Relaxed structures: Zr2Sn3S7Se3

In Zr2Sn3S7Se3, one Zr atom in 4 (next to 6 S) was replaced by Ti, Nb or Sb. All runs used one cell of 30 atoms, in which the atoms and the lattice relaxed.

Zr2Sn3S7Se3 (P1), relaxed in r2SCAN+D3(BJ):
30
Lattice="0.0004 7.4206 0.0008 2.0888 -0.0008 -8.5855 -11.37 -1.8557 0.2214" pbc="T T T"
Zr -9.253 1.854 -8.267
Zr -9.253 5.564 -8.266
S -7.589 -0.002 -7.708
S -7.588 3.709 -7.707
Se -2.366 0 -7.59
Se -2.366 3.71 -7.589
Zr -0.566 1.854 -6.85
Zr -0.565 5.564 -6.849
S 1.055 -0.001 -6.169
S 1.055 3.709 -6.169
S -4.946 1.855 -5.668
S -4.946 5.565 -5.668
Sn -3.263 -0.001 -5.036
Sn -3.262 3.71 -5.036
S -1.588 1.854 -4.43
S -1.588 5.565 -4.43
Se -7.737 0 -4.084
Se -7.737 3.71 -4.083
Sn -5.945 1.855 -3.308
Sn -5.945 5.565 -3.308
S -4.262 -0.001 -2.666
S -4.262 3.71 -2.665
S -10.436 1.855 -2.144
S -10.436 5.565 -2.143
Sn -8.753 -0.001 -1.593
Sn -8.753 3.71 -1.593
Se -6.971 1.854 -0.813
Se -6.971 5.565 -0.812
S -1.627 1.855 -0.586
S -1.627 5.566 -0.586

Zr2Sn3S7Se3 (P1), relaxed in rVV10:
30
Lattice="0.0007 7.5487 0.0011 2.2291 -0.001 -8.601 -11.4637 -1.8882 0.3847" pbc="T T T"
Zr -9.206 1.885 -8.095
Zr -9.205 5.659 -8.095
Se -2.286 -0.001 -7.607
Se -2.285 3.774 -7.607
S -7.553 -0.003 -7.527
S -7.552 3.772 -7.527
Zr -0.459 1.886 -6.865
Zr -0.459 5.66 -6.865
S 1.155 -0.001 -6.153
S 1.155 3.773 -6.152
S -4.925 1.887 -5.615
S -4.925 5.661 -5.615
Sn -3.194 -0.001 -4.981
Sn -3.194 3.773 -4.981
S -1.471 1.886 -4.396
S -1.471 5.66 -4.396
Se -7.765 -0.001 -4.014
Se -7.765 3.774 -4.014
Sn -5.929 1.886 -3.198
Sn -5.928 5.661 -3.197
S -4.201 -0.001 -2.551
S -4.201 3.773 -2.551
S -10.562 1.886 -2.002
S -10.562 5.66 -2.002
Sn -8.825 -0.001 -1.485
Sn -8.825 3.773 -1.485
Se -7.01 1.886 -0.646
S -1.643 1.887 -0.588
Se -7.01 5.66 -0.646
S -1.643 5.662 -0.587

Zr2Sn3S7Se3 (started in P1), relaxed in r2SCAN+D3(BJ)-ATM:
{"group": "Cm", "cell": {"a": 22.82, "b": 3.715, "c": 8.873, "beta": 104.42}, "sites": [["S", "2a", 0.0203, 0, 0.7205], ["S", "2a", 0.0776, 0.5, 0.0711], ["S", "2a", 0.1184, 0.5, 0.5237], ["S", "2a", 0.2176, 0, 0.3233], ["S", "2a", 0.2793, 0.5, 0.674], ["S", "2a", 0.4184, 0, 0.9201], ["S", "2a", 0.4835, 0.5, 0.2728], ["Se", "2a", 0.1858, 0, 0.893], ["Se", "2a", 0.317, 0.5, 0.1121], ["Se", "2a", 0.3855, 0, 0.4943], ["Sn", "2a", 0.1985, 0, 0.5973], ["Sn", "2a", 0.2984, 0.5, 0.4012], ["Sn", "2a", 0.4037, 0, 0.2056], ["Zr", "2a", 0.0988, 0.5, 0.8033], ["Zr", "2a", 0.4976, 0.5, 0.9879]]}

Zr2Sn3S7Se3 (P1), relaxed in HSE06+D3(BJ):
30
Lattice="0.0016 7.3279 0.0029 2.1538 -0.0028 -8.3549 -11.1396 -1.8343 0.3571" pbc="T T T"
Zr -8.968 1.826 -7.924
Zr -8.967 5.49 -7.923
S -7.311 -0.006 -7.351
Se -2.25 -0.001 -7.373
Se -2.249 3.663 -7.372
S -7.31 3.658 -7.35
Zr -0.46 1.825 -6.624
Zr -0.459 5.489 -6.622
S 1.157 -0.003 -5.956
S 1.158 3.661 -5.954
S -4.787 1.83 -5.459
S -4.786 5.494 -5.457
Sn -3.119 -0.002 -4.832
Sn -3.118 3.662 -4.83
S -1.456 1.83 -4.22
S -1.455 5.494 -4.219
Se -7.543 -0.002 -3.911
Se -7.542 3.662 -3.909
Sn -5.774 1.829 -3.116
Sn -5.773 5.493 -3.115
S -4.104 -0.003 -2.478
S -4.103 3.661 -2.476
S -10.244 1.83 -2.014
S -10.243 5.494 -2.013
Sn -8.572 -0.002 -1.457
Sn -8.572 3.662 -1.456
Se -6.815 1.83 -0.659
Se -6.814 5.494 -0.658
S -1.634 1.832 -0.597
S -1.633 5.496 -0.596

Ti substituting for Zr (next to 6 S) in Zr2Sn3S7Se3 (P1), 1 in 4, relaxed in r2SCAN+D3(BJ):
30
Lattice="0.0004 7.3737 0.0005 2.059 -0.0005 -8.5638 -11.3076 -1.8439 0.1972" pbc="T T T"
Zr -9.186 1.842 -8.275
Ti -9.265 5.529 -8.232
S -7.629 -0.089 -7.704
S -7.63 3.773 -7.702
Se -2.369 0.001 -7.586
Se -2.348 3.686 -7.621
Zr -0.553 1.84 -6.877
Zr -0.555 5.533 -6.876
S 1.114 -0.001 -6.228
S 1.043 3.687 -6.158
S -4.937 1.848 -5.668
S -4.928 5.525 -5.67
Sn -3.249 0.001 -5.031
Sn -3.236 3.685 -5.04
S -1.562 1.835 -4.439
S -1.562 5.537 -4.438
Se -7.721 -0.007 -4.083
Se -7.724 3.693 -4.08
Sn -5.932 1.845 -3.302
Sn -5.921 5.528 -3.305
S -4.242 0.003 -2.66
S -4.232 3.682 -2.665
S -10.411 1.843 -2.164
S -10.444 5.53 -2.064
Sn -8.737 -0.02 -1.589
Sn -8.739 3.706 -1.586
Se -6.97 1.843 -0.804
Se -6.929 5.529 -0.808
S -1.558 1.772 -0.601
S -1.558 5.602 -0.6

Ti substituting for Zr (next to 6 S) in Zr2Sn3S7Se3 (P1), 1 in 4, relaxed in rVV10:
30
Lattice="0.0003 7.5008 0.0007 2.2008 -0.0007 -8.5842 -11.4057 -1.8756 0.3613" pbc="T T T"
Zr -9.153 1.869 -8.117
Ti -9.203 5.616 -8.036
Se -2.288 0.001 -7.604
Se -2.266 3.749 -7.646
S -7.593 -0.088 -7.531
S -7.596 3.834 -7.528
Zr -0.446 1.873 -6.899
Zr -0.449 5.625 -6.895
S 1.215 -0.001 -6.205
S 1.145 3.749 -6.147
S -4.92 1.881 -5.621
S -4.911 5.621 -5.621
Sn -3.184 0.002 -4.981
Sn -3.168 3.75 -4.988
S -1.45 1.867 -4.409
S -1.449 5.635 -4.408
Se -7.752 -0.007 -4.015
Se -7.754 3.758 -4.013
Sn -5.918 1.877 -3.196
Sn -5.906 5.623 -3.196
S -4.183 0.004 -2.551
S -4.171 3.746 -2.556
S -10.54 1.876 -2.023
S -10.568 5.626 -1.918
Sn -8.813 -0.022 -1.483
Sn -8.814 3.773 -1.483
S -1.577 1.801 -0.599
Se -7.014 1.876 -0.643
Se -6.968 5.625 -0.645
S -1.577 5.702 -0.598

Ti substituting for Zr (next to 6 S) in Zr2Sn3S7Se3 (P1), 1 in 4, relaxed in r2SCAN+D3(BJ)-ATM:
30
Lattice="0.0004 7.3803 0.0006 2.0375 -0.0005 -8.6094 -11.3441 -1.8456 0.161" pbc="T T T"
Zr -9.24 1.844 -8.349
Ti -9.318 5.534 -8.307
S -7.683 -0.089 -7.781
S -7.683 3.777 -7.779
Se -2.376 3.689 -7.669
Se -2.397 0.001 -7.634
Zr -0.58 1.842 -6.925
Zr -0.582 5.538 -6.924
S 1.086 -0.001 -6.271
S 1.015 3.69 -6.201
S -4.968 1.85 -5.713
S -4.959 5.53 -5.714
Sn -3.279 0.001 -5.077
Sn -3.266 3.688 -5.086
S -1.592 1.837 -4.486
S -1.592 5.542 -4.485
Se -7.757 -0.007 -4.121
Se -7.76 3.697 -4.118
Sn -5.965 1.847 -3.346
Sn -5.954 5.532 -3.348
S -4.274 0.004 -2.705
S -4.264 3.685 -2.71
S -10.441 1.844 -2.195
S -10.474 5.535 -2.095
Sn -8.767 -0.02 -1.622
Sn -8.768 3.709 -1.619
Se -6.997 1.845 -0.842
Se -6.956 5.534 -0.846
S -1.554 1.773 -0.598
S -1.554 5.607 -0.598

Ti substituting for Zr (next to 6 S) in Zr2Sn3S7Se3 (P1), 1 in 4, relaxed in HSE06+D3(BJ):
30
Lattice="0 7.2806 0 2.1171 0 -8.3364 -11.0847 -1.8201 0.3223" pbc="T T T"
Ti 2.086 7.279 -8.235
Zr -8.914 1.819 -7.946
S -7.367 -0.092 -7.361
Se -2.259 0.002 -7.378
Se -2.238 3.639 -7.411
S -7.369 3.733 -7.359
Zr -0.454 1.815 -6.652
Zr -0.457 5.464 -6.651
S 1.209 0 -6.021
S 1.138 3.64 -5.948
S -4.791 1.825 -5.469
S -4.781 5.456 -5.47
Sn -3.117 0.002 -4.838
Sn -3.102 3.639 -4.848
S -1.442 1.813 -4.237
S -1.442 5.469 -4.236
Se -7.536 -0.007 -3.916
Se -7.539 3.648 -3.914
Sn -5.768 1.823 -3.118
Sn -5.756 5.458 -3.12
S -4.09 0.005 -2.482
S -4.078 3.636 -2.488
S -10.224 1.82 -2.045
S -10.26 5.461 -1.941
Sn -8.562 -0.018 -1.46
Sn -8.564 3.659 -1.458
Se -6.818 1.821 -0.658
Se -6.779 5.46 -0.663
S -1.563 1.747 -0.614
S -1.563 5.534 -0.613

Nb substituting for Zr (next to 6 S) in Zr2Sn3S7Se3 (P1), 1 in 4, spin-polarized, relaxed in r2SCAN+D3(BJ):
30
Lattice="-0.0055 7.3799 -0.0127 2.0836 0.0123 -8.5713 -11.3368 -1.8378 0.2253" pbc="T T T"
Zr 2.034 3.623 -8.562
Nb -9.243 5.451 -8.184
S -7.634 -0.04 -7.708
S -7.648 3.757 -7.685
Se -2.331 0.014 -7.59
Se -2.328 3.722 -7.578
Zr -0.472 5.592 -6.87
Zr -0.568 1.881 -6.813
S 1.103 3.705 -6.194
S 1.111 0.059 -6.135
S -4.938 1.852 -5.666
S -4.954 5.552 -5.68
Sn -3.25 3.706 -5.052
Sn -3.24 0.001 -5.044
S -1.577 5.542 -4.454
S -1.569 1.852 -4.414
Se -7.727 0.012 -4.057
Se -7.719 3.708 -4.103
Sn -5.924 1.855 -3.298
Sn -5.924 5.553 -3.312
S -4.237 0.013 -2.659
S -4.244 3.702 -2.672
S -10.418 1.893 -2.155
S -10.466 5.558 -2.035
Sn -8.731 0.009 -1.554
Sn -8.731 3.73 -1.638
Se -6.969 1.877 -0.797
Se -6.937 5.528 -0.807
S -1.632 1.752 -0.601
S -1.635 5.559 -0.641

Nb substituting for Zr (next to 6 S) in Zr2Sn3S7Se3 (P1), 1 in 4, spin-polarized, relaxed in rVV10:
30
Lattice="-0.0136 7.5044 -0.0159 2.2452 0.0141 -8.5965 -11.4675 -1.8561 0.4084" pbc="T T T"
Nb -9.174 5.533 -7.998
Se -2.229 0 -7.595
Se -2.233 3.785 -7.593
S -7.652 -0.018 -7.531
S -7.647 3.841 -7.477
Zr -0.439 1.91 -6.844
Zr -0.381 5.664 -6.82
S 1.225 3.756 -6.186
S 1.252 0.045 -6.137
S -4.939 1.891 -5.615
S -4.943 5.654 -5.629
Sn -3.181 0.023 -4.996
Sn -3.194 3.775 -5
S -1.455 1.898 -4.394
S -1.461 5.655 -4.402
Se -7.761 0.017 -3.983
Se -7.749 3.771 -4.045
Sn -5.915 1.89 -3.182
Sn -5.921 5.657 -3.201
S -4.2 3.778 -2.555
S -4.186 0.023 -2.542
S -10.587 1.933 -1.991
S -10.642 5.645 -1.86
Sn -8.812 3.8 -1.558
Sn -8.814 0.015 -1.428
S -1.708 1.819 -0.614
Se -7.016 1.924 -0.625
Se -6.986 5.629 -0.637
S -1.677 5.711 -0.614
Zr -0.123 3.666 -0.016

Nb substituting for Zr (next to 6 S) in Zr2Sn3S7Se3 (P1), 1 in 4, spin-polarized, relaxed in r2SCAN+D3(BJ)-ATM:
30
Lattice="-0.0057 7.388 -0.0122 2.0627 0.0116 -8.6166 -11.373 -1.8395 0.19" pbc="T T T"
Zr 2.013 3.623 -8.603
Nb -9.293 5.453 -8.257
S -7.688 -0.039 -7.785
S -7.702 3.76 -7.76
Se -2.358 0.013 -7.635
Se -2.355 3.726 -7.624
Zr -0.594 1.882 -6.859
Zr -0.498 5.597 -6.913
S 1.085 0.058 -6.177
S 1.077 3.708 -6.237
S -4.968 1.853 -5.71
S -4.984 5.559 -5.724
Sn -3.269 0.002 -5.089
Sn -3.28 3.71 -5.097
S -1.599 1.855 -4.46
S -1.606 5.548 -4.497
Se -7.763 0.012 -4.095
Se -7.754 3.713 -4.142
Sn -5.956 5.559 -3.355
Sn -5.956 1.857 -3.342
S -4.269 0.014 -2.702
S -4.277 3.707 -2.716
S -10.448 1.896 -2.186
S -10.497 5.564 -2.064
Sn -8.76 3.735 -1.673
Sn -8.76 0.01 -1.586
Se -6.996 1.88 -0.835
Se -6.964 5.534 -0.844
S -1.629 1.754 -0.598
S -1.632 5.567 -0.638

Nb substituting for Zr (next to 6 S) in Zr2Sn3S7Se3 (P1), 1 in 4, spin-polarized, relaxed in HSE06+D3(BJ):
30
Lattice="-0.0013 7.2843 -0.0093 2.1362 0.0099 -8.3427 -11.1118 -1.8199 0.3431" pbc="T T T"
Nb 2.088 7.228 -8.222
Zr -8.981 1.78 -7.975
S -7.364 -0.06 -7.365
Se -2.229 0.02 -7.384
S -7.387 3.71 -7.352
Se -2.217 3.666 -7.376
Zr -0.378 5.523 -6.67
Zr -0.469 1.855 -6.581
S 1.189 3.66 -5.972
S 1.198 0.05 -5.919
S -4.789 1.822 -5.467
S -4.806 5.471 -5.481
Sn -3.111 -0.009 -4.852
Sn -3.116 3.651 -4.861
S -1.455 5.461 -4.261
S -1.449 1.818 -4.208
Se -7.539 0.009 -3.896
Se -7.533 3.656 -3.934
Sn -5.761 1.826 -3.115
Sn -5.759 5.472 -3.125
S -4.086 0.005 -2.483
S -4.088 3.644 -2.494
S -10.232 1.853 -2.04
S -10.268 5.487 -1.93
Sn -8.562 3.675 -1.5
Sn -8.557 0.004 -1.434
Se -6.819 1.846 -0.654
Se -6.785 5.453 -0.662
S -1.633 5.463 -0.661
S -1.62 1.728 -0.608

Sb substituting for Zr (next to 6 S) in Zr2Sn3S7Se3 (P1), 1 in 4, relaxed in r2SCAN+D3(BJ):
30
Lattice="0 7.4511 0.0007 2.0962 -0.0007 -8.5584 -11.4096 -1.8628 0.2179" pbc="T T T"
Sb -9.256 5.588 -8.331
S -7.633 0.037 -7.718
S -7.632 3.688 -7.721
Se -2.34 0 -7.549
Se -2.343 3.725 -7.545
Zr -0.552 1.866 -6.735
Zr -0.554 5.582 -6.738
S 1.1 3.726 -6.164
S 1.083 0 -6.14
S -4.979 1.861 -5.658
S -4.978 5.589 -5.653
Sn -3.291 -0.002 -5.045
Sn -3.3 3.727 -5.036
S -1.618 1.864 -4.389
S -1.615 5.588 -4.388
Se -7.76 -0.002 -4.062
Se -7.757 3.725 -4.062
Sn -5.963 1.86 -3.293
Sn -5.965 5.59 -3.287
S -4.281 0.001 -2.665
S -4.283 3.722 -2.658
S -10.442 1.863 -2.182
S -10.431 5.588 -2.189
Sn -8.757 0.017 -1.569
Sn -8.756 3.708 -1.571
Se -6.978 1.863 -0.784
Se -6.983 5.588 -0.797
S -1.679 1.849 -0.581
S -1.677 5.603 -0.583
Zr -0.08 3.725 -0.004

Sb substituting for Zr (next to 6 S) in Zr2Sn3S7Se3 (P1), 1 in 4, relaxed in rVV10:
30
Lattice="0 7.5988 0.0014 2.2463 -0.0016 -8.5482 -11.5248 -1.8996 0.3894" pbc="T T T"
Sb -9.209 5.698 -8.137
Se -2.24 0 -7.549
S -7.584 0.069 -7.513
S -7.583 3.728 -7.518
Se -2.249 3.799 -7.53
Zr -0.433 1.901 -6.683
Zr -0.435 5.691 -6.69
S 1.221 3.8 -6.126
S 1.169 -0.001 -6.048
S -4.974 1.897 -5.601
S -4.975 5.7 -5.594
Sn -3.239 -0.003 -4.999
Sn -3.254 3.803 -4.983
S -1.522 1.905 -4.33
S -1.519 5.695 -4.329
Se -7.801 -0.001 -3.974
Se -7.796 3.797 -3.974
Sn -5.957 1.895 -3.177
Sn -5.962 5.701 -3.165
S -4.226 0 -2.553
S -4.234 3.796 -2.543
S -10.548 5.699 -2.056
S -10.574 1.9 -2.037
Sn -8.833 0.022 -1.43
Sn -8.831 3.777 -1.432
Se -7.009 1.9 -0.611
S -1.725 1.905 -0.572
Se -7.02 5.699 -0.619
S -1.723 5.695 -0.575
Zr -0.113 3.799 -0.011

Sb substituting for Zr (next to 6 S) in Zr2Sn3S7Se3 (P1), 1 in 4, relaxed in r2SCAN+D3(BJ)-ATM:
30
Lattice="0.0001 7.4582 0.0006 2.0744 -0.0006 -8.6019 -11.4456 -1.8646 0.1812" pbc="T T T"
Sb -9.313 5.593 -8.41
S -7.689 0.036 -7.796
S -7.688 3.692 -7.799
Se -2.366 0 -7.592
Se -2.368 3.728 -7.588
Zr -0.576 1.868 -6.776
Zr -0.578 5.588 -6.779
S 1.058 0 -6.182
S 1.076 3.73 -6.205
S -5.009 1.862 -5.702
S -5.008 5.594 -5.696
Sn -3.32 -0.001 -5.089
Sn -3.33 3.73 -5.08
S -1.648 1.866 -4.431
S -1.645 5.593 -4.43
Se -7.795 -0.002 -4.1
Se -7.792 3.729 -4.1
Sn -5.996 1.862 -3.336
Sn -5.997 5.595 -3.33
S -4.313 0.001 -2.708
S -4.316 3.726 -2.702
S -10.473 1.865 -2.216
S -10.46 5.593 -2.224
Sn -8.787 0.017 -1.603
Sn -8.786 3.712 -1.605
Se -7.006 1.865 -0.823
Se -7.01 5.594 -0.836
S -1.678 1.852 -0.58
S -1.677 5.607 -0.582
Zr -0.078 3.729 0

Sb substituting for Zr (next to 6 S) in Zr2Sn3S7Se3 (P1), 1 in 4, relaxed in HSE06+D3(BJ):
30
Lattice="-0.0002 7.357 -0.0001 2.1579 0 -8.3389 -11.1864 -1.839 0.3495" pbc="T T T"
S -7.369 0.037 -7.381
S -7.368 3.642 -7.381
Se -2.23 -0.001 -7.344
Se -2.235 3.679 -7.343
Zr -0.454 1.844 -6.533
Zr -0.454 5.512 -6.532
S 1.193 3.678 -5.955
S 1.172 0 -5.936
S -4.828 1.838 -5.46
S -4.826 5.52 -5.455
Sn -3.152 -0.001 -4.849
Sn -3.163 3.68 -4.843
S -1.496 1.842 -4.191
S -1.494 5.516 -4.19
Se -7.572 -0.001 -3.9
Se -7.569 3.68 -3.899
Sn -5.798 1.838 -3.112
Sn -5.8 5.52 -3.106
S -4.13 0.002 -2.486
S -4.13 3.677 -2.481
S -10.258 1.84 -2.053
S -10.242 5.518 -2.056
Sn -8.584 0.018 -1.446
Sn -8.582 3.662 -1.446
Se -6.834 5.519 -0.653
Se -6.828 1.839 -0.641
S -1.671 1.822 -0.587
S -1.671 5.535 -0.586
Zr -0.076 3.679 -0.007
Sb -11.14 5.518 0.349
